Relaxed structures: SiSn

Films of SiSn with (0001) faces were cut to different thicknesses. Hydrogen caps every broken bond. The in-plane lattice was held at the bulk's, and all atoms relaxed.

The (0001) surface of SiSn (R-3m), 6.9 Å film, hydrogen-capped, relaxed in LDA (VASP):
6
Lattice="4.2116 0 0 -2.1058 3.6474 0 0 0 20.5514" pbc="T T F"
H 0 0 6.56
Sn 0 0 8.283
Si 2.106 1.216 9.111
Si 2.106 1.216 11.44
Sn 0 2.432 12.268
H 0 2.432 13.992

The (0001) surface of SiSn (R-3m), 13.7 Å film, hydrogen-capped, relaxed in LDA (VASP):
10
Lattice="4.2116 0 0 -2.1058 3.6474 0 0 0 27.4023" pbc="T T F"
H 0 0 6.56
Sn 0 0 8.285
Si 2.106 1.216 9.113
Si 2.106 1.216 11.445
Sn 0 2.432 12.304
Sn 0 2.432 15.099
Si 0 0 15.958
Si 0 0 18.289
Sn 2.106 1.216 19.118
H 2.106 1.216 20.842

The (0001) surface of SiSn (R-3m), 20.6 Å film, hydrogen-capped, relaxed in LDA (VASP):
14
Lattice="4.2116 0 0 -2.1058 3.6474 0 0 0 34.2532" pbc="T T F"
H 0 0 6.561
Sn 0 0 8.286
Si 2.106 1.216 9.114
Si 2.106 1.216 11.445
Sn 0 2.432 12.305
Sn 0 2.432 15.101
Si 0 0 15.96
Si 0 0 18.293
Sn 2.106 1.216 19.152
Sn 2.106 1.216 21.949
Si 0 2.432 22.808
Si 0 2.432 25.139
Sn 0 0 25.967
H 0 0 27.692
